Relaxed structures: Mn2GaSi

Films of Mn2GaSi with (100) faces were cut to different thicknesses. Each has the bulk's composition, and bare surfaces. Indices refer to the conventional cell of the ordered crystal (Pmn21). The in-plane lattice was held at the bulk's, and all atoms relaxed.

The (100) surface of Mn2GaSi (Pmn21), 3.8 Å film, spin-polarized, relaxed in PBE (GPAW):
8
Lattice="5.6735 0 0 0 4.8111 0 0 0 14.924" pbc="T T F"
Ga 3.99 2.98 6.076
Si 1.128 4.219 6.483
Mn 3.22 0.618 6.74
Mn 0.585 1.806 6.747
Mn 2.453 3.023 8.184
Mn 5.089 4.212 8.177
Si 4.545 1.813 8.441
Ga 1.684 0.574 8.848

The (100) surface of Mn2GaSi (Pmn21), 5.8 Å film, spin-polarized, relaxed in PBE (GPAW):
12
Lattice="5.6735 0 0 0 4.8111 0 0 0 16.8479" pbc="T T F"
Ga 4.107 3.276 6.095
Mn 3.282 0.812 6.435
Si 1.181 3.952 6.447
Mn 0.373 1.599 6.71
Ga 1.835 0.516 8.424
Si 4.398 1.878 8.424
Mn 2.281 2.889 8.424
Mn 5.112 4.307 8.424
Mn 0.373 1.599 10.138
Mn 3.282 0.812 10.412
Si 1.181 3.952 10.401
Ga 4.107 3.276 10.753

The (100) surface of Mn2GaSi (Pmn21), 7.7 Å film, spin-polarized, relaxed in PBE (GPAW):
16
Lattice="5.6735 0 0 0 4.8111 0 0 0 18.7719" pbc="T T F"
Ga 3.902 2.952 6.154
Si 1.154 4.219 6.409
Mn 3.371 0.531 6.667
Mn 0.507 1.839 6.663
Mn 2.37 3.115 8.324
Mn 5.241 4.131 8.298
Ga 1.729 0.799 8.516
Si 4.533 1.658 8.454
Ga 3.945 3.205 10.256
Si 1.14 4.063 10.318
Mn 3.303 0.71 10.448
Mn 0.432 1.725 10.474
Mn 2.302 2.937 12.105
Mn 5.166 4.245 12.109
Si 4.52 1.814 12.363
Ga 1.771 0.546 12.618
